Crystal record: RuV4TaO12 (Cmmm)

This crystal was derived from FeV4TaO12 (Cmmm; itself made from WV2O6 by substitution) by replacing Fe by Ru.

How was it computed?
VASP relaxed the cell in PBE, with PBE PAW potentials (O, V_sv, Ru_pv, Ta_pv), a 520 eV cutoff, Gaussian smearing of 0.1 eV. A copy was also relaxed with the machine-learned potential PET-OMat-S.

Computing times, on virtual CPUs of a shared server
Method | k-points | One run
PBE (VASP) | 7×7×4 | 3.7 min on 16 CPUs
r2SCAN (VASP) | 7×7×4 | 7 min on 16 CPUs
PET-OMat-S | n/a | under 1 s on 1 CPU
One run is the wall time to compute the 18-atom cell from scratch, at fixed geometry with those k-points, plus any analysis of its bands, orbitals and charges, which differs between methods.

The density of states is a broadened average over interpolated bands, and can be 20% or more from the value at the Fermi level itself. PBE often misses the gap of magnetic compounds like this one. Bulk RuV4TaO12 was computed with parallel spins. At its relaxed geometry under PBE, one antiparallel start ends about 40 meV per magnetic atom higher, and no other order was tried.

What does the calculation predict?
Property | PBE | PET-OMat-S
Formation energy (eV/atom) | −2.265 | n/a
Spin moment per atom (μB) | 0.17 | n/a
Volume per atom (Å³) | 10.44 | 10.80
Bulk modulus (GPa) | n/a | 202
Density of states within 0.4 eV of E_F (states/eV per atom) | 0.39 | n/a

It has no band gap in PBE, and the states at the Fermi level are mainly V d.

What is known of its stability?
At 0 K, PET-OMat-S finds it unstable, with imaginary vibration at the zone centre (down to 237i cm⁻¹).

Where are the atoms?
Orthorhombic, Cmmm (No. 65), with a = 6.585 Å, b = 6.594 Å, c = 8.656 Å
O 4g (0.309, 0, 0), 4j (0, 0.199, 1/2), 8o (0.292, 0, 0.326), 8n (0, 0.202, 0.170)
V 4l (0, 1/2, 0.181), 4k (0, 0, 0.344)
Ru 2c (0, 1/2, 1/2)
Ta 2a (0, 0, 0)